Relaxed structures: Ag2GeS3

In Ag2GeS3, every Ge atom was replaced by Ti or Pb. Each began in the structure of Ag2GeS3, and the atoms and the lattice relaxed within its symmetry.

Ag2GeS3 (Cmc21), relaxed in vdW-DF3-opt2 (Quantum ESPRESSO):
{"group": "Cmc2_1", "cell": {"a": 11.751, "b": 6.99, "c": 6.493}, "sites": [["Ag", "8b", 0.1546, 0.1508, 0.4969], ["Ge", "4a", 0, 0.3389, 0.029], ["S", "4a", 0, 0.3556, 0.6646], ["S", "8b", 0.1588, 0.1914, 0.1128]]}

Ag2TiS3 (Cmc21), relaxed in r2SCAN (our DFT code):
{"group": "Cmc2_1", "cell": {"a": 11.614, "b": 6.872, "c": 6.773}, "sites": [["Ag", "8b", 0.1583, 0.1737, 0.485], ["S", "4a", 0, 0.3526, 0.6809], ["S", "8b", 0.156, 0.1744, 0.1168], ["Ti", "4a", 0, 0.3415, 0.0284]]}

Ag2PbS3 (Cmc21), relaxed in vdW-DF3-opt2 (Quantum ESPRESSO):
{"group": "Cmc2_1", "cell": {"a": 12.518, "b": 7.134, "c": 6.821}, "sites": [["Ag", "8b", 0.1711, 0.1647, 0.4975], ["Pb", "4a", 0, 0.3252, 0.9835], ["S", "4a", 0, 0.3184, 0.3733], ["S", "8b", 0.1698, 0.1648, 0.8677]]}

Ag2PbS3 (Cmc21), held on the lattice of Ag2GeS3, relaxed in PBEsol (our DFT code):
{"group": "Cmc2_1", "cell": {"a": 11.679, "b": 6.895, "c": 6.431}, "sites": [["Ag", "8b", 0.168, 0.0059, 0.9427], ["Pb", "4a", 0, 0.478, 0.4528], ["S", "4a", 0, 0.1307, 0.6818], ["S", "8b", 0.1824, 0.3253, 0.1965]]}

Ag2PbS3 (Cmc21), held on the lattice of Ag2GeS3, relaxed in r2SCAN (our DFT code) (doubtful: this method may have relaxed the cell to another structure than the given one):
{"group": "Cmc2_1", "cell": {"a": 11.826, "b": 7.038, "c": 6.449}, "sites": [["Ag", "8b", 0.1718, 0.0617, 0.9554], ["Pb", "4a", 0, 0.406, 0.4713], ["S", "4a", 0, 0.092, 0.6895], ["S", "8b", 0.1714, 0.3885, 0.1706]]}
